Trigonal ErZrC2 from first principles

ErZrC2 was derived from YNbC2 (R-3m; itself made from HfC by substitution) by replacing Y by Er, then replacing Nb by Zr.

Method
We optimised the atoms and lattice with plane-wave PBEsol in VASP, keeping the symmetry. We then ran PBE+U (our DFT code; an effective U of 6 eV on Er f (orthogonalised atomic orbitals)) on the result. For comparison we relaxed it with the machine-learned potential SevenNet-0.

Computing times, on virtual CPUs of a shared Intel Xeon (Granite Rapids) server
Method | k-points | One run
PBEsol (VASP) | 14×14×14 | not given
PBE+U (our DFT code) | 14×14×14 | 6.1 min on 2 CPUs
r2SCAN (our DFT code) | 14×14×14 | 42 s on 12 CPUs
SevenNet-0 | n/a | under 1 s on 1 CPU
One run is the wall time to compute the 4-atom cell from scratch, at fixed geometry with those k-points, plus any analysis of its bands, orbitals and charges, which differs between methods.

The formation energy's elemental references include diamond-cubic C. PBEsol: Without U the 4f levels lie too near the Fermi level. PBE+U: An open 4f shell can settle in one of several states, which need not be the lowest. The spins were started parallel, and another order may lie lower.

Structure
The crystal is trigonal (R-3m). Its primitive cell in JSON:
{"lattice_angstrom": [[1.6813, 0.9707, 5.5752], [-1.6813, 0.9707, 5.5752], [0.0, -1.9414, 5.5752]], "species": ["C", "C", "Er", "Zr"], "fractional": [[0.7452, 0.7452, 0.7452], [0.2548, 0.2548, 0.2548], [0.5, 0.5, 0.5], [0.0, 0.0, 0.0]]}

Properties
Method | Formation energy (eV/atom) | Spin moment per atom (μB) | Volume per atom (Å³) | Bulk modulus (GPa)
PBEsol | −0.416 | 0.72 | 13.65 | n/a
PBE+U | n/a | 0.75 | n/a | n/a
SevenNet-0 | −0.525 | n/a | 14.57 | 184

It has no band gap in PBEsol, and the states at the Fermi level are mainly Er f. r2SCAN in our DFT code disagrees on the formation energy, giving −0.737 eV/atom.

Stability
At 0 K, SevenNet-0 finds no imaginary vibration in a supercell of 32 atoms.